Crystal record: ReNi4Pd2Zn (P-4m2)

This crystal was modelled from MoPd6Zn (P4/mmm) by replacing 66.7% of the Pd by Ni in an ordered pattern, then replacing Mo by Re.

The geometry is from r2SCAN (VASP, 450 eV cutoff) under symmetry constraints. Single-point runs followed with the hybrid HSE06 (VASP). Values from PBEsol (VASP) and the machine-learned potential MACE-MPA-0 follow a separate relaxation.

Computing times, on virtual CPUs of a shared Intel Xeon server
Method | k-points | One run
r2SCAN (VASP) | 10×10×5 | 5.9 min on 2 CPUs
PBEsol (VASP) | 10×10×5 | 2.4 min on 1 CPU
MGGAC (VASP) | 10×10×5 | 5.7 min on 2 CPUs
LAK (VASP) | 10×10×5 | 6.7 min on 2 CPUs
HSE06 (VASP) | 8×8×4 | 14 min on 16 CPUs
MACE-MPA-0 | n/a | under 1 s on 1 CPU
One run is the wall time to compute the 8-atom cell from scratch, at fixed geometry with those k-points, plus any analysis of its bands, orbitals and charges, which differs between methods. HSE06 (VASP) takes its exact exchange from every second k-point along each axis.

The properties listed below are for a state with no moment on Ni. HSE06 tends to make a metal's bands too wide and its moments too large, so a GGA is often nearer to measurement. The density of states is a broadened average over interpolated bands, and can be 20% or more from the value at the Fermi level itself.

The crystal is tetragonal (P-4m2). Its primitive cell in POSCAR format:
ReNi4Pd2Zn
1.0
0 -3.651 0
3.651 0 0
0 0 7.4377
Zn Re Ni Pd
1 1 4 2
Direct
0 0 0.5
0 0 0
0.5 0.5 0
0.5 0.5 0.5
0.5 0 0.7615
0 0.5 0.2385
0.5 0 0.2526
0 0.5 0.7474

Property | r2SCAN | HSE06 | PBEsol | MACE-MPA-0
Formation energy (eV/atom) | −0.019 | n/a | −0.067 | −0.049
Volume per atom (Å³) | 12.39 | n/a | 12.22 | 12.87
Bulk modulus (GPa) | n/a | n/a | n/a | 187
Density of states at E_F (states/eV per atom) | 0.76 | 0.38 | 0.79 | n/a

It has no band gap in r2SCAN, and the states at the Fermi level are mainly Ni d and Re d. It has none in HSE06 either. r2SCAN in the program GPAW has no result, as it didn't converge within the allowed steps.

At 0 K, MACE-MPA-0 finds no imaginary vibration in a supercell of 32 atoms.